Relaxed structures: MgO

A uniaxial stress strained MgO along [110]. Positive strain is tensile. The atoms and the rest of the lattice relaxed, so that the only stress is the imposed one.

MgO (Fm-3m), -0.8% uniaxial strain along [110], relaxed in r2SCAN:
{"group": "Immm", "cell": {"a": 2.949, "b": 2.974, "c": 4.214}, "sites": [["Mg", "2a", 0, 0, 0], ["O", "2c", 0, 0, 0.5]]}

MgO (Fm-3m), -0.8% uniaxial strain along [110], relaxed in PBEsol:
{"group": "Immm", "cell": {"a": 2.956, "b": 2.981, "c": 4.224}, "sites": [["Mg", "2a", 0, 0, 0], ["O", "2c", 0, 0, 0.5]]}

MgO (Fm-3m), +0.8% uniaxial strain along [110], relaxed in r2SCAN:
{"group": "Immm", "cell": {"a": 2.972, "b": 2.997, "c": 4.195}, "sites": [["Mg", "2a", 0, 0, 0], ["O", "2c", 0, 0, 0.5]]}

MgO (Fm-3m), +0.8% uniaxial strain along [110], relaxed in PBEsol:
{"group": "Immm", "cell": {"a": 2.978, "b": 3.004, "c": 4.204}, "sites": [["Mg", "2a", 0, 0, 0], ["O", "2c", 0, 0, 0.5]]}

MgO (Fm-3m), +1.6% uniaxial strain along [110], relaxed in r2SCAN:
{"group": "Immm", "cell": {"a": 2.971, "b": 3.021, "c": 4.185}, "sites": [["Mg", "2a", 0, 0, 0], ["O", "2c", 0, 0, 0.5]]}

MgO (Fm-3m), +1.6% uniaxial strain along [110], relaxed in PBEsol:
{"group": "Immm", "cell": {"a": 2.977, "b": 3.027, "c": 4.194}, "sites": [["Mg", "2a", 0, 0, 0], ["O", "2c", 0, 0, 0.5]]}

MgO (Fm-3m), +1.6% uniaxial strain along [110], other dimensions held, relaxed in r2SCAN:
{"group": "Immm", "cell": {"a": 2.973, "b": 3.021, "c": 4.204}, "sites": [["Mg", "2a", 0, 0, 0], ["O", "2c", 0, 0, 0.5]]}

MgO (Fm-3m), +1.6% uniaxial strain along [110], other dimensions held, relaxed in PBEsol:
{"group": "Immm", "cell": {"a": 2.98, "b": 3.027, "c": 4.214}, "sites": [["Mg", "2a", 0, 0, 0], ["O", "2c", 0, 0, 0.5]]}
